Relaxed structures: TaNbN2

In TaNbN2, one Ta atom in 9 (3-fold site) was replaced by Zr or Hf. All runs used one cell of 36 atoms, in which the atoms and the lattice relaxed.

Zr substituting for Ta (3-fold site) in TaNbN2 (P-6), 1 in 9, relaxed in PBE (VASP):
{"group": "R3", "cell": {"a": 9.084, "c": 17.554}, "sites": [["N", "9b", 0.0653, 0.5333, 0.417], ["N", "9b", 0.0725, 0.537, 0.0836], ["N", "9b", 0.0732, 0.5372, 0.7504], ["N", "9b", 0.0735, 0.5374, 0.5831], ["N", "9b", 0.0736, 0.5375, 0.2494], ["N", "9b", 0.0737, 0.5376, 0.9165], ["Nb", "9b", 0.0001, 0.3329, 0.0001], ["Nb", "9b", 0.0002, 0.6673, 0.0001], ["Nb", "9b", 0.0006, 0.3338, 0.8333], ["Ta", "3a", 0, 0, 0.0838], ["Ta", "3a", 0, 0, 0.2496], ["Ta", "3a", 0, 0, 0.4171], ["Ta", "3a", 0, 0, 0.581], ["Ta", "3a", 0, 0, 0.9181], ["Ta", "9b", 0.0006, 0.6668, 0.8333], ["Zr", "3a", 0, 0, 0.7502]]}

Hf substituting for Ta (3-fold site) in TaNbN2 (P-6), 1 in 9, relaxed in PBE (VASP):
{"group": "R3", "cell": {"a": 9.078, "c": 17.553}, "sites": [["Hf", "3a", 0, 0, 0.7503], ["N", "9b", 0.0675, 0.5344, 0.417], ["N", "9b", 0.0727, 0.5371, 0.0836], ["N", "9b", 0.0732, 0.5372, 0.7504], ["N", "9b", 0.0734, 0.5374, 0.5832], ["N", "9b", 0.0736, 0.5375, 0.2495], ["N", "9b", 0.0737, 0.5376, 0.9164], ["Nb", "9b", 0.0004, 0.3336, 0.6667], ["Nb", "9b", 0.0004, 0.6667, 0.6667], ["Nb", "9b", 0.0005, 0.3336, 0.8333], ["Ta", "3a", 0, 0, 0.0838], ["Ta", "3a", 0, 0, 0.2495], ["Ta", "3a", 0, 0, 0.417], ["Ta", "3a", 0, 0, 0.5814], ["Ta", "3a", 0, 0, 0.9179], ["Ta", "9b", 0.0005, 0.6669, 0.8333]]}
